Relaxed structures from a DFT study of Re on Si's site in Si3N4 (P63/m)

They can include metastable forms and reference structures, such as a clean host or a free molecule. Learned potentials proposed many of the starting structures, and made any amorphous part.

A periodic cell (N48ReSi35, charge -1), relaxed in HSE06:
84
Lattice="3.8028 -6.5866 5.8122 -7.6055 0 5.8122 -3.8028 -6.5866 -5.8122" pbc="T T T"
N -2.764 -8.773 -2.18
N -2.364 -4.562 -2.161
N -6.271 -6.431 -2.146
Si -3.984 -3.975 -2.112
N -1.051 -11.151 -0.975
Si -3.557 -9.308 -0.735
N -5.127 -8.554 -0.712
N -9.014 -6.79 -0.729
N -1.472 -6.76 -0.745
Si -6.23 -5.45 -0.721
Si -1.562 -5.034 -0.726
N -4.798 -4.463 -0.663
N -1.363 -1.973 -0.735
Re -0.548 -10.291 0.726
N -2.649 -8.893 0.724
N -7.583 -8.776 0.716
N 0.054 -8.495 0.73
Si -5.989 -8.109 0.73
Si -8.972 -7.726 0.728
Si -1.394 -7.65 0.727
N -6.197 -6.393 0.742
N -2.392 -4.588 0.739
N -3.792 -2.215 0.729
Si -2.201 -1.533 0.725
Si -3.999 -3.93 0.752
Si -2.437 -12.054 2.198
Si -5.385 -11.668 2.169
N -3.806 -11.002 2.16
Si -3.557 -9.309 2.184
N -5.127 -8.548 2.172
N -9.004 -6.788 2.187
N -1.493 -6.768 2.205
Si -6.229 -5.439 2.185
Si 1.413 -5.422 2.182
Si -9.225 -5.044 2.151
Si -1.575 -5.043 2.196
N -7.597 -4.397 2.189
N -4.809 -4.433 2.192
N 0.023 -4.39 2.184
Si -7.372 -2.69 2.184
Si 0.231 -2.673 2.179
N -1.358 -1.975 2.185
N -1.025 -11.189 2.416
N -6.181 -11.184 3.608
Si -7.776 -10.529 3.572
N -7.584 -8.79 3.636
N -2.763 -8.797 3.632
N -0.007 -8.827 3.627
Si -5.987 -8.114 3.632
Si 1.583 -8.138 3.615
Si -1.373 -7.765 3.627
Si -8.972 -7.741 3.632
N -6.186 -6.387 3.639
N 1.326 -6.432 3.59
N -2.413 -4.594 3.641
Si -4 -3.909 3.624
N -6.559 -2.183 3.634
N -3.787 -2.206 3.626
Si -2.195 -1.537 3.647
Si -5.16 -1.151 3.637
Si -5.423 -11.637 5.114
N -3.797 -10.989 5.086
Si -3.569 -9.287 5.086
N -5.128 -8.533 5.077
N -1.419 -6.813 5.081
Si 1.358 -5.465 5.057
Si -6.189 -5.414 5.079
Si -1.596 -5.085 5.085
N -7.571 -4.383 5.1
N -4.801 -4.391 5.061
N -0.018 -4.416 5.083
Si -7.376 -2.665 5.084
N -6.246 -11.188 6.537
N -2.762 -8.785 6.54
Si -5.92 -8.041 6.534
Si -1.368 -7.758 6.536
N 1.387 -6.409 6.532
N -6.09 -6.323 6.528
N -2.424 -4.629 6.53
Si -3.997 -3.905 6.51
N -6.571 -2.168 6.539
N -4.798 -4.399 7.939
N -5.133 -8.538 7.991
N -1.409 -6.807 7.983

A periodic cell (N48ReSi35, charge -2, net moment 1 μB), relaxed in HSE06:
84
Lattice="3.8028 -6.5866 5.8122 -7.6055 0 5.8122 -3.8028 -6.5866 -5.8122" pbc="T T T"
N -2.784 -8.778 -2.182
N -2.379 -4.557 -2.166
Si -4.019 -4.001 -2.169
N -6.316 -6.448 -2.136
N -1.078 -11.188 -0.919
Si -3.572 -9.32 -0.732
N -5.149 -8.565 -0.713
N -9.042 -6.777 -0.717
N -1.509 -6.766 -0.746
Si -6.246 -5.457 -0.727
Si -1.58 -5.049 -0.734
N -4.806 -4.482 -0.684
N -1.374 -1.975 -0.742
Re -0.609 -10.096 0.742
N -2.705 -8.874 0.719
N -7.597 -8.765 0.719
N 0.186 -8.332 0.713
Si -5.999 -8.11 0.735
Si -8.99 -7.72 0.734
Si -1.343 -7.699 0.72
N -6.204 -6.393 0.745
N -2.4 -4.587 0.734
Si -4.01 -3.944 0.732
N -3.806 -2.23 0.72
Si -2.219 -1.545 0.717
Si -9.248 -5.023 2.139
Si -2.456 -12.079 2.19
Si -5.41 -11.664 2.184
N -3.826 -11.012 2.163
Si -3.569 -9.318 2.176
N -5.145 -8.553 2.181
N -9.028 -6.778 2.186
N -1.522 -6.782 2.195
Si -6.236 -5.44 2.189
Si 1.429 -5.403 2.194
Si -1.586 -5.065 2.187
N -7.601 -4.4 2.199
N -4.814 -4.437 2.184
N 0.012 -4.399 2.177
Si -7.356 -2.698 2.191
Si 0.216 -2.681 2.179
N -1.373 -1.979 2.181
N -1.04 -11.261 2.372
N -6.206 -11.173 3.624
Si -7.812 -10.516 3.648
N -2.756 -8.824 3.62
N -0.015 -8.847 3.606
Si -5.997 -8.11 3.648
Si 1.573 -8.148 3.596
Si -1.379 -7.779 3.602
Si -8.993 -7.738 3.64
N -6.183 -6.378 3.648
N 1.297 -6.445 3.575
N -2.425 -4.6 3.635
Si -4.005 -3.9 3.613
N -6.55 -2.195 3.646
N -3.798 -2.2 3.612
Si -2.208 -1.541 3.647
Si -5.169 -1.141 3.648
N -7.597 -8.776 3.651
Si -5.45 -11.61 5.136
N -3.806 -10.992 5.087
Si -3.554 -9.297 5.078
N -5.079 -8.498 5.064
N -1.441 -6.826 5.071
Si 1.345 -5.49 5.062
Si -6.175 -5.39 5.081
Si -1.612 -5.096 5.083
N -7.583 -4.391 5.103
N -0.035 -4.431 5.08
N -4.804 -4.35 5.054
Si -7.389 -2.671 5.085
N -6.245 -11.105 6.544
N -2.752 -8.802 6.54
Si -5.821 -7.966 6.531
Si -1.371 -7.76 6.533
N 1.321 -6.438 6.531
N -5.947 -6.249 6.532
N -2.445 -4.637 6.532
Si -4.011 -3.896 6.529
N -6.587 -2.171 6.541
N -5.086 -8.507 8
N -1.437 -6.808 7.986
N -4.803 -4.356 7.979

A periodic cell (N48ReSi35, charge -3), relaxed in HSE06:
84
Lattice="3.8028 -6.5866 5.8122 -7.6055 0 5.8122 -3.8028 -6.5866 -5.8122" pbc="T T T"
N -2.798 -8.729 -2.172
N -6.257 -6.393 -2.16
N -2.389 -4.565 -2.175
Si -3.615 -9.258 -0.724
N -5.2 -8.525 -0.723
N -1.44 -6.754 -0.735
N -8.957 -6.744 -0.727
Si -6.207 -5.418 -0.739
Si -1.587 -5.036 -0.73
N -4.773 -4.455 -0.724
N -1.431 -2.002 -0.699
Re -0.517 -11.022 0.173
N -0.04 -8.755 0.658
N -7.618 -8.75 0.718
N -2.817 -8.717 0.711
Si -6.024 -8.075 0.737
Si -8.992 -7.682 0.726
Si -1.358 -7.749 0.709
N -6.204 -6.35 0.746
N -2.415 -4.601 0.737
Si -4.016 -3.949 0.724
N -3.853 -2.249 0.73
Si -2.281 -1.545 0.748
N -3.8 -10.953 2.121
Si -2.433 -12.015 2.169
Si -5.374 -11.629 2.152
Si -3.586 -9.25 2.167
N -5.164 -8.509 2.177
N -1.434 -6.776 2.175
N -9.03 -6.746 2.182
Si -6.222 -5.406 2.206
Si 1.409 -5.411 2.245
Si -1.584 -5.058 2.184
Si -9.166 -4.996 2.163
N -4.809 -4.422 2.187
N 0.003 -4.37 2.194
Si 0.205 -2.656 2.191
Si -7.414 -2.631 2.2
N -1.397 -1.973 2.191
N -1.058 -11.065 2.274
N -7.554 -4.348 2.259
N -7.587 -8.694 3.545
N -6.105 -11.102 3.576
Si -0.203 -10.513 3.588
N -0.017 -8.776 3.642
N -2.798 -8.729 3.623
Si -6.004 -8.066 3.64
Si -8.984 -7.705 3.627
Si -1.386 -7.734 3.619
N -2.47 -4.617 3.618
Si -4.037 -3.894 3.641
N -3.831 -2.184 3.623
Si -2.24 -1.502 3.64
Si -5.199 -1.109 3.648
Si -7.729 -10.441 3.737
Si 1.563 -8.067 3.657
N 1.333 -6.351 3.696
N -6.175 -6.339 3.664
N -6.604 -2.131 3.661
N -3.73 -10.937 5.038
Si -5.36 -11.57 5.094
Si -3.594 -9.23 5.087
N -5.163 -8.504 5.087
N -1.466 -6.792 5.081
Si -6.225 -5.414 5.137
Si -1.661 -5.068 5.077
N -7.599 -4.359 5.123
N -4.831 -4.376 5.107
N -0.119 -4.363 5.063
Si -7.421 -2.633 5.108
Si 1.296 -5.379 5.225
N -7.825 -12.581 5.423
Si -6.088 -8.15 6.545
Si -1.377 -7.73 6.545
N -2.464 -4.611 6.534
N -5.97 -11.015 6.551
N -2.798 -8.737 6.553
N 1.091 -6.489 6.621
N -6.175 -6.359 6.583
Si -4.033 -3.883 6.581
N -6.589 -2.144 6.553
N -5.184 -8.498 8.021
N -1.46 -6.779 7.994
N -4.799 -4.38 8.043

A periodic cell (N48ReSi35, charge -4, net moment 1 μB), relaxed in HSE06:
84
Lattice="3.8028 -6.5866 5.8122 -7.6055 0 5.8122 -3.8028 -6.5866 -5.8122" pbc="T T T"
N -2.777 -8.708 -2.185
N -6.231 -6.384 -2.174
N -2.399 -4.598 -1.989
N -1.114 -10.949 -0.857
N -8.909 -6.707 -0.823
Si -3.571 -9.244 -0.727
N -5.174 -8.531 -0.72
N -1.349 -6.824 -0.67
Si -6.241 -5.396 -0.739
N -4.813 -4.401 -0.686
N -1.335 -1.94 -0.727
Si -1.555 -5.109 -0.639
Re 0.45 -11.101 0.725
N -7.673 -8.669 0.706
N -2.777 -8.737 0.721
Si -6.081 -8.07 0.723
Si -1.272 -7.849 0.742
Si -9.313 -7.407 0.743
N -6.183 -6.331 0.726
Si -3.991 -3.919 0.733
N -3.757 -2.199 0.719
Si -2.172 -1.473 0.723
N 0.095 -8.811 0.76
N -10.815 -6.281 0.835
N -2.409 -4.638 0.79
N -3.827 -10.965 2.123
Si -2.411 -11.976 2.185
Si -3.579 -9.257 2.159
N -5.165 -8.517 2.157
N -1.37 -6.816 2.178
Si -6.253 -5.404 2.183
Si 1.424 -5.411 2.177
Si -1.564 -5.102 2.203
N -4.82 -4.395 2.179
N 0.011 -4.393 2.204
N -7.587 -4.328 2.237
Si 0.234 -2.671 2.181
Si -7.355 -2.638 2.189
N -1.359 -1.962 2.182
N -1.122 -10.957 2.323
N -8.851 -6.702 2.295
Si -9.266 -4.949 2.26
N -6.223 -11.171 3.45
Si -7.803 -10.497 3.643
Si -0.189 -10.525 3.623
N -7.564 -8.773 3.638
N -2.78 -8.72 3.616
Si -5.991 -8.091 3.626
Si 1.608 -8.095 3.628
Si -1.341 -7.757 3.62
Si -8.923 -7.719 3.649
N -6.151 -6.356 3.637
N 1.38 -6.382 3.616
N -2.439 -4.639 3.618
Si -4.01 -3.898 3.617
N -3.775 -2.196 3.59
N -6.543 -2.148 3.647
Si -2.197 -1.499 3.636
Si -5.13 -1.113 3.629
N 0.033 -8.787 3.669
Si -5.478 -11.535 5.005
N -3.794 -10.925 5.026
Si -3.568 -9.236 5.071
N -5.116 -8.48 5.073
N -1.398 -6.79 5.069
Si -6.187 -5.42 5.094
Si 1.392 -5.385 5.066
Si -1.605 -5.058 5.066
N -7.58 -4.398 5.123
N -4.817 -4.365 5.061
N -0.033 -4.372 5.065
Si -7.364 -2.68 5.094
N -2.746 -8.749 6.53
Si -6.004 -8.119 6.54
Si -1.334 -7.744 6.517
N -6.13 -6.356 6.538
N 1.348 -6.357 6.529
N -2.468 -4.589 6.467
Si -4.047 -3.778 6.521
N -6.543 -2.266 6.543
N -1.391 -6.791 7.945
Si -1.6 -5.057 7.891
N -5.106 -8.482 8.004
N -4.821 -4.359 7.953

A periodic cell (N48ReSi35, charge -5), relaxed in HSE06:
84
Lattice="3.8028 -6.5866 5.8122 -7.6055 0 5.8122 -3.8028 -6.5866 -5.8122" pbc="T T T"
N -3.594 -6.23 -5.06
N -2.758 -8.73 -2.203
N -6.238 -6.384 -2.168
N -2.383 -4.576 -1.989
N -1.146 -10.899 -0.88
N -9.011 -6.687 -0.777
Si -3.542 -9.257 -0.74
N -5.107 -8.499 -0.739
N -1.359 -6.827 -0.703
Si -6.23 -5.399 -0.729
N -4.796 -4.404 -0.682
N -1.332 -1.95 -0.724
Si -1.546 -5.111 -0.649
Re 0.462 -10.955 0.738
N -7.49 -8.821 0.695
N 0.073 -8.811 0.747
N -2.765 -8.747 0.716
Si -6.028 -8.097 0.72
Si -1.286 -7.837 0.72
Si -9.77 -7.137 0.735
N -6.167 -6.341 0.728
Si -3.973 -3.919 0.738
N -3.729 -2.203 0.728
Si -2.143 -1.446 0.729
N -2.397 -4.652 0.79
N -3.827 -10.966 2.135
Si -2.413 -11.973 2.186
Si -3.552 -9.265 2.166
N -5.099 -8.479 2.171
N -1.363 -6.823 2.171
N -8.997 -6.685 2.239
Si -6.243 -5.404 2.175
Si -1.551 -5.107 2.204
Si -9.28 -4.893 2.225
N -4.804 -4.397 2.186
N 0.026 -4.406 2.194
N -7.579 -4.33 2.228
Si 0.237 -2.686 2.179
Si -7.336 -2.64 2.198
N -1.356 -1.969 2.193
N -1.152 -10.919 2.339
N -6.214 -11.145 3.457
Si -7.806 -10.481 3.629
Si -0.177 -10.523 3.618
N -7.558 -8.748 3.614
N -2.746 -8.733 3.621
Si -5.973 -8.084 3.611
Si 1.628 -8.09 3.634
Si -1.316 -7.771 3.616
Si -8.934 -7.711 3.591
N -6.181 -6.355 3.626
N 1.383 -6.385 3.624
N -2.423 -4.651 3.624
Si -3.999 -3.904 3.636
N -3.767 -2.198 3.618
Si -2.186 -1.501 3.649
N 0.058 -8.79 3.657
N -6.526 -2.177 3.665
Si -5.131 -1.12 3.689
Si -5.485 -11.474 5.041
N -3.78 -10.921 5.039
N -5.079 -8.447 5.05
Si -3.546 -9.23 5.072
N -1.366 -6.82 5.064
Si -6.177 -5.448 5.106
Si 1.403 -5.378 5.068
Si -1.582 -5.098 5.069
N -7.566 -4.408 5.137
N -4.798 -4.411 5.067
N -0.029 -4.377 5.06
Si -7.363 -2.693 5.103
N -2.725 -8.75 6.539
Si -5.985 -8.217 6.538
Si -1.305 -7.748 6.538
N -6.136 -6.4 6.538
N 1.271 -6.349 6.531
N -2.448 -4.733 6.477
Si -3.974 -3.843 6.522
N -6.568 -2.216 6.547
Si -1.588 -5.09 7.917
N -4.803 -4.393 7.944
N -5.068 -8.45 8.025
N -1.373 -6.819 7.991
Si -6.164 -5.438 7.978

A periodic cell (N48ReSi35, charge -2, net moment 3 μB), relaxed in HSE06:
84
Lattice="3.8028 -6.5866 5.8122 -7.6055 0 5.8122 -3.8028 -6.5866 -5.8122" pbc="T T T"
N -2.775 -8.746 -2.184
N -6.295 -6.432 -2.168
N -2.384 -4.566 -2.153
Si -3.992 -3.926 -2.07
N -1.13 -11.036 -1.109
Si -3.553 -9.312 -0.735
N -5.122 -8.541 -0.713
N -9.031 -6.787 -0.738
N -1.473 -6.759 -0.738
Si -6.239 -5.449 -0.75
Si -1.569 -5.037 -0.722
N -1.371 -1.995 -0.734
N -4.803 -4.474 -0.633
Re -0.655 -10.446 0.725
N -2.627 -8.909 0.725
N -7.581 -8.761 0.694
N 0.075 -8.524 0.724
Si -5.987 -8.095 0.725
Si -8.977 -7.718 0.722
Si -1.336 -7.673 0.728
N -6.216 -6.383 0.737
N -2.392 -4.591 0.749
N -3.818 -2.256 0.746
Si -2.228 -1.59 0.726
Si -4.012 -3.961 0.772
Si -2.414 -12.031 2.117
Si -9.25 -5.034 2.148
Si -5.394 -11.669 2.167
N -3.824 -11.003 2.159
Si -3.556 -9.316 2.183
N -5.118 -8.527 2.168
N -9.02 -6.775 2.18
N -1.489 -6.772 2.202
Si -6.25 -5.433 2.185
Si 1.44 -5.412 2.213
Si -1.562 -5.049 2.198
N -4.818 -4.452 2.207
N -7.619 -4.39 2.186
N 0.032 -4.389 2.19
Si -7.39 -2.681 2.185
Si 0.23 -2.674 2.181
N -1.367 -1.999 2.187
N -1.095 -11.126 2.538
Si -7.777 -10.459 3.524
N -6.203 -11.177 3.6
N -2.771 -8.787 3.634
N -7.574 -8.74 3.587
Si -5.98 -8.088 3.635
Si 1.58 -8.106 3.62
Si -1.378 -7.755 3.633
Si -8.976 -7.722 3.629
N -6.191 -6.368 3.646
N 1.347 -6.412 3.621
N -2.415 -4.603 3.638
Si -3.999 -3.913 3.619
N -6.563 -2.187 3.635
N -3.789 -2.211 3.621
Si -2.2 -1.523 3.642
Si -5.162 -1.153 3.633
N -0.004 -8.794 3.676
N -4.803 -4.382 5.049
Si -5.441 -11.631 5.106
N -3.814 -10.984 5.085
Si -3.581 -9.28 5.087
N -5.13 -8.519 5.078
N -1.443 -6.813 5.09
Si -6.188 -5.409 5.095
Si 1.403 -5.423 5.146
Si -1.591 -5.086 5.085
N -7.576 -4.385 5.105
N -0.026 -4.413 5.084
Si -7.383 -2.668 5.084
N -6.281 -11.219 6.531
N -2.772 -8.787 6.543
Si -5.96 -8.035 6.54
Si -1.37 -7.767 6.538
N 1.309 -6.499 6.532
N -6.066 -6.305 6.544
N -2.427 -4.622 6.522
Si -3.993 -3.891 6.484
N -6.577 -2.161 6.537
N -4.793 -4.361 7.899
N -5.142 -8.53 7.996
N -1.433 -6.811 7.983

A periodic cell (N48ReSi35, charge +3), relaxed in DD-RSH-CAM:
84
Lattice="3.8028 -6.5866 5.8122 -7.6055 0 5.8122 -3.8028 -6.5866 -5.8122" pbc="T T T"
N -2.767 -8.794 -2.175
N -6.197 -6.39 -2.159
N -2.431 -4.618 -2.158
Si -3.979 -3.877 -2.058
N -1.056 -11.009 -0.819
Si -3.6 -9.274 -0.739
N -5.156 -8.544 -0.714
N -9.026 -6.794 -0.726
N -1.427 -6.79 -0.724
Si -6.213 -5.44 -0.702
Si -1.579 -5.052 -0.692
N -4.825 -4.405 -0.686
N -1.373 -1.971 -0.733
Re -0.286 -10.505 0.726
N -2.7 -8.875 0.73
N -7.596 -8.774 0.734
N 0.04 -8.732 0.721
Si -6.008 -8.1 0.728
Si -8.983 -7.754 0.724
Si -1.456 -7.673 0.731
N -6.197 -6.38 0.736
N -2.425 -4.612 0.741
N -3.792 -2.194 0.719
Si -2.196 -1.546 0.73
Si -4.006 -3.905 0.763
Si -2.553 -12.098 2.207
N -3.831 -10.981 2.183
Si -3.602 -9.27 2.193
N -5.162 -8.543 2.177
N -9.036 -6.794 2.18
N -1.419 -6.791 2.183
Si -6.203 -5.432 2.18
Si 1.378 -5.409 2.167
Si -1.589 -5.049 2.191
N -7.598 -4.387 2.17
N -4.825 -4.397 2.19
N 0.001 -4.389 2.185
Si -7.371 -2.671 2.18
Si 0.215 -2.675 2.174
N -1.364 -1.965 2.186
N -1.058 -11.013 2.272
Si -9.131 -5.094 2.275
Si -7.783 -10.452 3.51
N -6.243 -11.208 3.613
N -2.768 -8.789 3.63
N 0.006 -8.777 3.598
Si -5.996 -8.078 3.625
Si 1.609 -8.111 3.629
Si -9.004 -7.745 3.636
Si -1.388 -7.741 3.636
N -6.199 -6.37 3.633
N 1.414 -6.387 3.611
N -2.432 -4.616 3.631
Si -4.012 -3.903 3.631
N -6.585 -2.171 3.63
N -3.793 -2.191 3.639
Si -2.2 -1.538 3.641
Si -5.178 -1.169 3.624
N -7.597 -8.763 3.654
Si -5.333 -11.687 4.99
N -3.797 -10.976 5.089
Si -3.573 -9.26 5.088
N -5.169 -8.562 5.079
N -1.384 -6.796 5.081
Si 1.251 -5.508 5.061
Si -6.219 -5.405 5.068
Si -1.622 -5.077 5.076
N -7.606 -4.384 5.082
N -4.826 -4.393 5.07
N -0.023 -4.396 5.089
Si -7.388 -2.668 5.084
N -6.237 -11.208 6.539
N -2.78 -8.759 6.536
Si -5.887 -8.019 6.531
Si -1.371 -7.75 6.535
N -6.182 -6.351 6.528
N 1.435 -6.379 6.539
N -2.443 -4.624 6.524
Si -4.016 -3.898 6.5
N -6.583 -2.173 6.537
N -5.173 -8.569 7.982
N -1.382 -6.795 7.986
Si -1.618 -5.086 7.956
N -4.826 -4.395 7.953

A periodic cell (N48ReSi35, charge +2, net moment 1 μB), relaxed in DD-RSH-CAM:
84
Lattice="3.8028 -6.5866 5.8122 -7.6055 0 5.8122 -3.8028 -6.5866 -5.8122" pbc="T T T"
N -2.768 -8.787 -2.175
N -6.202 -6.394 -2.156
N -2.424 -4.612 -2.167
Si -3.982 -3.887 -2.068
N -1.066 -11.01 -0.855
Si -3.596 -9.275 -0.737
N -5.156 -8.545 -0.714
N -9.011 -6.805 -0.732
N -1.437 -6.782 -0.729
Si -6.217 -5.438 -0.703
Si -1.58 -5.049 -0.707
N -4.82 -4.41 -0.68
N -1.372 -1.965 -0.732
Re -0.314 -10.497 0.728
N -2.705 -8.865 0.729
N -7.593 -8.779 0.728
N 0.009 -8.687 0.724
Si -6.007 -8.1 0.729
Si -8.98 -7.752 0.724
Si -1.443 -7.669 0.73
N -6.196 -6.38 0.738
N -2.418 -4.605 0.738
N -3.791 -2.191 0.722
Si -2.197 -1.532 0.729
Si -4.003 -3.905 0.761
Si -2.519 -12.077 2.212
Si -5.412 -11.673 2.156
N -3.825 -10.984 2.18
Si -3.598 -9.274 2.191
N -5.16 -8.544 2.177
N -9.02 -6.802 2.183
N -1.435 -6.783 2.189
Si -6.211 -5.429 2.182
Si 1.382 -5.413 2.165
Si -9.155 -5.092 2.231
Si -1.587 -5.047 2.19
N -7.6 -4.39 2.176
N -4.82 -4.403 2.19
N 0.005 -4.387 2.185
Si -7.382 -2.674 2.18
Si 0.217 -2.672 2.175
N -1.363 -1.962 2.184
N -1.068 -11.016 2.307
Si -7.782 -10.465 3.521
N -6.235 -11.214 3.618
N -7.593 -8.769 3.648
N -2.773 -8.787 3.632
N 0.002 -8.778 3.611
Si -5.995 -8.083 3.628
Si 1.603 -8.111 3.626
Si -8.995 -7.745 3.635
Si -1.39 -7.742 3.636
N -6.196 -6.371 3.634
N 1.403 -6.39 3.606
N -2.426 -4.61 3.634
Si -4.008 -3.906 3.63
N -6.584 -2.174 3.628
N -3.791 -2.197 3.633
Si -2.201 -1.535 3.641
Si -5.175 -1.17 3.625
Si -5.355 -11.687 5.031
N -3.799 -10.98 5.085
Si -3.581 -9.264 5.089
N -5.17 -8.556 5.081
N -1.394 -6.797 5.083
Si 1.285 -5.487 5.055
Si -6.217 -5.408 5.071
Si -1.613 -5.077 5.08
N -7.602 -4.383 5.084
N -4.821 -4.396 5.069
N -0.02 -4.398 5.087
Si -7.388 -2.667 5.083
N -6.216 -11.254 6.537
N -2.781 -8.764 6.537
Si -5.929 -8.039 6.532
Si -1.376 -7.751 6.535
N -6.178 -6.352 6.527
N 1.442 -6.369 6.538
N -2.437 -4.626 6.529
Si -4.01 -3.902 6.503
N -6.583 -2.173 6.537
N -4.821 -4.398 7.949
N -5.175 -8.561 7.983
N -1.388 -6.799 7.986

A periodic cell (N48ReSi35, charge +1, net moment 2 μB), relaxed in DD-RSH-CAM:
84
Lattice="3.8028 -6.5866 5.8122 -7.6055 0 5.8122 -3.8028 -6.5866 -5.8122" pbc="T T T"
N -2.769 -8.779 -2.18
N -2.413 -4.597 -2.168
N -6.234 -6.409 -2.143
Si -4.001 -3.93 -2.091
N -1.066 -11.072 -0.896
Si -3.576 -9.295 -0.74
N -5.138 -8.548 -0.709
N -9.017 -6.797 -0.729
N -1.45 -6.77 -0.738
Si -6.23 -5.442 -0.703
Si -1.58 -5.037 -0.719
N -4.82 -4.43 -0.673
N -1.376 -1.965 -0.734
Re -0.375 -10.389 0.728
N -2.649 -8.9 0.728
N -7.59 -8.778 0.725
N 0.036 -8.593 0.723
Si -6 -8.104 0.731
Si -8.979 -7.742 0.724
Si -1.422 -7.643 0.728
N -6.201 -6.385 0.743
N -2.413 -4.599 0.737
N -3.796 -2.199 0.725
Si -2.205 -1.527 0.728
Si -4.006 -3.913 0.756
Si -2.488 -12.075 2.217
Si -5.406 -11.673 2.163
N -3.821 -10.996 2.175
Si -3.579 -9.296 2.193
N -5.141 -8.545 2.173
N -9.018 -6.794 2.181
N -1.457 -6.774 2.195
Si -6.222 -5.43 2.184
Si 1.386 -5.411 2.168
Si -9.188 -5.071 2.197
Si -1.587 -5.04 2.192
N -7.605 -4.391 2.182
N -4.819 -4.412 2.192
N 0.006 -4.382 2.183
Si -7.382 -2.679 2.182
Si 0.217 -2.667 2.174
N -1.367 -1.962 2.185
N -1.065 -11.086 2.346
Si -7.793 -10.498 3.547
N -6.222 -11.205 3.614
N -7.592 -8.782 3.642
N -2.773 -8.79 3.634
N -0.008 -8.803 3.612
Si -5.994 -8.094 3.626
Si 1.587 -8.123 3.621
Si -1.387 -7.752 3.636
Si -8.986 -7.742 3.628
N -6.198 -6.376 3.635
N 1.364 -6.407 3.593
N -2.423 -4.602 3.638
Si -4.008 -3.905 3.629
N -6.579 -2.176 3.631
N -3.791 -2.199 3.635
Si -2.2 -1.536 3.648
Si -5.173 -1.162 3.632
Si 1.316 -5.484 5.048
Si -5.389 -11.666 5.065
N -3.805 -10.982 5.087
Si -3.581 -9.273 5.089
N -5.156 -8.541 5.079
N -1.408 -6.804 5.083
Si -6.211 -5.403 5.07
Si -1.608 -5.081 5.083
N -7.597 -4.378 5.086
N -4.815 -4.393 5.067
N -0.018 -4.409 5.084
Si -7.39 -2.661 5.083
N -6.23 -11.214 6.536
N -2.779 -8.771 6.539
Si -5.916 -8.023 6.531
Si -1.378 -7.754 6.537
N 1.415 -6.38 6.537
N -6.154 -6.332 6.523
N -2.433 -4.628 6.53
Si -4.006 -3.904 6.507
N -6.583 -2.169 6.536
N -4.817 -4.4 7.946
N -5.163 -8.547 7.985
N -1.4 -6.804 7.986

A periodic cell (N48ReSi35, net moment 1 μB), relaxed in DD-RSH-CAM:
84
Lattice="3.8028 -6.5866 5.8122 -7.6055 0 5.8122 -3.8028 -6.5866 -5.8122" pbc="T T T"
N -2.772 -8.772 -2.181
N -2.398 -4.586 -2.167
N -6.244 -6.415 -2.143
Si -3.993 -3.937 -2.086
N -1.079 -11.069 -0.953
Si -3.569 -9.3 -0.738
N -5.134 -8.549 -0.709
N -9.011 -6.801 -0.734
N -1.464 -6.764 -0.742
Si -6.231 -5.441 -0.708
Si -1.575 -5.036 -0.725
N -4.811 -4.438 -0.659
N -1.374 -1.964 -0.734
Re -0.477 -10.383 0.728
N -2.644 -8.906 0.727
N -7.587 -8.777 0.717
N 0.018 -8.564 0.726
Si -5.997 -8.103 0.73
Si -8.978 -7.736 0.724
Si -1.408 -7.643 0.728
N -6.199 -6.386 0.744
N -2.404 -4.592 0.738
N -3.795 -2.199 0.73
Si -2.204 -1.521 0.727
Si -4.001 -3.916 0.76
Si -2.462 -12.055 2.214
Si -5.399 -11.674 2.168
N -3.819 -10.999 2.169
Si -3.572 -9.303 2.19
N -5.136 -8.545 2.171
N -9.009 -6.796 2.184
N -1.477 -6.768 2.201
Si -6.227 -5.429 2.186
Si 1.396 -5.416 2.169
Si -9.209 -5.063 2.165
Si -1.582 -5.04 2.194
N -7.605 -4.393 2.186
N -4.814 -4.418 2.194
N 0.012 -4.383 2.184
Si -7.39 -2.683 2.182
Si 0.22 -2.667 2.176
N -1.366 -1.964 2.185
N -1.074 -11.088 2.402
Si -7.784 -10.505 3.542
N -6.209 -11.203 3.612
N -7.587 -8.781 3.628
N -2.778 -8.787 3.636
N -0.009 -8.803 3.632
Si -5.993 -8.098 3.628
Si 1.582 -8.121 3.619
Si -1.388 -7.754 3.635
Si -8.981 -7.741 3.628
N -6.193 -6.377 3.636
N 1.352 -6.41 3.592
N -2.418 -4.598 3.641
Si -4.004 -3.907 3.628
N -6.577 -2.178 3.63
N -3.789 -2.203 3.631
Si -2.2 -1.533 3.648
Si -5.17 -1.161 3.632
Si 1.341 -5.463 5.048
Si -5.408 -11.659 5.094
N -3.803 -10.986 5.084
Si -3.587 -9.278 5.089
N -5.156 -8.539 5.08
N -1.416 -6.807 5.085
Si -6.206 -5.408 5.075
Si -1.602 -5.082 5.085
N -7.589 -4.379 5.091
N -4.81 -4.395 5.063
N -0.019 -4.411 5.084
Si -7.389 -2.661 5.082
N -6.233 -11.23 6.535
N -2.78 -8.776 6.54
Si -5.949 -8.044 6.532
Si -1.381 -7.757 6.538
N 1.42 -6.38 6.535
N -6.141 -6.333 6.523
N -2.429 -4.628 6.53
Si -4.001 -3.904 6.504
N -6.582 -2.168 6.536
N -4.81 -4.4 7.933
N -5.163 -8.544 7.986
N -1.405 -6.807 7.985
